Orthorhombic AgMg2GaSe4 from first principles

AgMg2GaSe4 was derived from AgCd2GaS4 (Pmn21) by replacing Cd by Mg, then replacing S by Se.

How was it computed?
r2SCAN: meta-GGA DFT (VASP), gave the structure
HSE06@PBE: hybrid DFT (GPAW), at the r2SCAN geometry
PBEsol: plane-wave DFT (VASP), relaxed for itself

Computing times, on virtual CPUs of a shared AMD EPYC server
Method | k-points | One run
r2SCAN (VASP) | 3×4×4 | not given
PBEsol (VASP) | 3×4×4 | not given
mBJ (VASP) | 3×4×4 | not given
HSE06@PBE (GPAW) | 2×2×2 | 4 min on 4 CPUs
One run is the wall time to compute the 16-atom cell from scratch, at fixed geometry with those k-points, plus any analysis of its bands, orbitals and charges, which differs between methods.

Where are the atoms?
The crystal is orthorhombic (Pmn21). Its primitive cell in POSCAR format:
AgMg2GaSe4
1.0
8.4556 0 0
0 -7.1036 0
0 0 -6.8191
Se Ga Ag Mg
8 2 2 4
Direct
0 0.3542 0.9016
0.5 0.6458 0.4016
0.5 0.3124 0.8635
0 0.6876 0.3635
0.735 0.169 0.3882
0.235 0.831 0.8882
0.765 0.831 0.8882
0.265 0.169 0.3882
0.5 0.3221 0.5094
0 0.6779 0.0094
0.5 0.6604 0.0119
0 0.3396 0.5119
0.748 0.8264 0.5107
0.248 0.1736 0.0107
0.252 0.8264 0.5107
0.752 0.1736 0.0107

What does the calculation predict?
Band gap (eV): r2SCAN gives 2.06, HSE06@PBE gives 2.51, PBEsol gives 1.40
Formation energy (eV/atom): r2SCAN gives −1.001, PBEsol gives −0.808
Volume per atom (Å³): r2SCAN gives 25.60, PBEsol gives 25.26
Harmonic-mean electron mass (m_e): r2SCAN gives 0.178, PBEsol gives 0.137

In r2SCAN the gap is direct; the valence edge is mainly Se p and Ag d; the conduction edge is mainly Se s and Ga s.

What is known of its stability?
At 0 K, the machine-learned potential PET-MAD-S 1.6 finds no imaginary vibration in a supercell of 32 atoms.